Relaxed structures: Ge3Si

In Ge3Si, every Si atom was replaced by C or Sn. Each began in the structure of Ge3Si, and the atoms and the lattice relaxed within its symmetry.

Ge3C (P3m1), relaxed in LDA (GPAW):
{"group": "P3m1", "cell": {"a": 3.577, "c": 12.006}, "sites": [["C", "1a", 0, 0, 0.9265], ["C", "1b", "1/3", "2/3", 0.1387], ["Ge", "1a", 0, 0, 0.091], ["Ge", "1a", 0, 0, 0.3922], ["Ge", "1a", 0, 0, 0.5906], ["Ge", "1b", "1/3", "2/3", 0.3046], ["Ge", "1c", "2/3", "1/3", 0.6769], ["Ge", "1c", "2/3", "1/3", 0.8795]]}
